Crystal record: As3Cl14Br (I4/m)

As3Cl14Br was built from P3Cl14Br (I4) by replacing P by As.

How was it computed?
HSE06: hybrid DFT (VASP), gave the structure
r2SCAN: meta-GGA DFT (VASP), relaxed for itself

Computing times, on virtual CPUs of a shared Intel Xeon server
Method | k-points | One run
HSE06 (VASP) | 2×2×2 | 5.4 min on 8 CPUs
r2SCAN (VASP) | 4×4×4 | 4.1 min on 4 CPUs
r2SCAN+rVV10 (VASP) | 4×4×4 | 11 min on 2 CPUs
HLE17 (VASP) | 4×4×4 | 9.5 min on 2 CPUs
r2SCAN0 (VASP) | 2×2×2 | 3.6 min on 8 CPUs
One run is the wall time to compute the 18-atom cell from scratch, at fixed geometry with those k-points, plus any analysis of its bands, orbitals and charges, which differs between methods. Semilocal runs correct the energies, forces and stresses of HSE06 (VASP) for a coarse k-mesh, and a single run's time leaves them out.

A machine-learned potential finds that this structure, once disturbed, distorts and gains at least 21 meV per atom. The formation energy's elemental references include the Br2 molecule. The HSE06 k-mesh is coarse, which can put its gap about 0.05 eV off.

What does the calculation predict?
Property | Method and value
Band gap (eV) | HSE06 gives 1.67, r2SCAN gives 1.23
Formation energy (eV/atom) | HSE06 gives −0.454, r2SCAN gives −0.565
Volume per atom (Å³) | HSE06 gives 29.85, r2SCAN gives 27.71
Harmonic-mean electron mass (m_e) | HSE06 gives 0.466, r2SCAN gives 0.436

In HSE06 the conduction edge is mainly Cl p and As s. r2SCAN0 typically makes a semiconductor's gap 0.7 eV too wide. The hybrid r2SCAN0 in the program VASP disagrees on the band gap, giving 2.51 eV. Local-orbital PBEsol in the program GPAW disagrees on the band gap, giving 0.68 eV.

What is known of its stability?
At 0 K, the machine-learned potential MACE-MPA-0+D3(BJ) finds a vibration that is very soft or unstable.

Where are the atoms?
The crystal is tetragonal (I4/m). Its primitive cell in POSCAR format:
As3Cl14Br
1.0
0 6.3626 -6.4978
0 6.3626 6.4978
6.4978 -6.3626 0
As Cl Br
3 14 1
Direct
0.0017 0.0017 0
0.2517 0.7517 0.5
0.7517 0.2517 0.5
0.8259 0.8259 0
0.1774 0.1774 0
0.9744 0.6263 0.2854
0.689 0.9744 0.3482
0.3408 0.689 0.7146
0.6263 0.3408 0.6518
0.6625 0.3144 0.2854
0.3771 0.6625 0.3482
0.0289 0.3771 0.7146
0.3144 0.0289 0.6518
0.2217 0.8948 0.1132
0.1085 0.2217 0.3268
0.7817 0.1085 0.8868
0.8948 0.7817 0.6732
0.5017 0.5017 0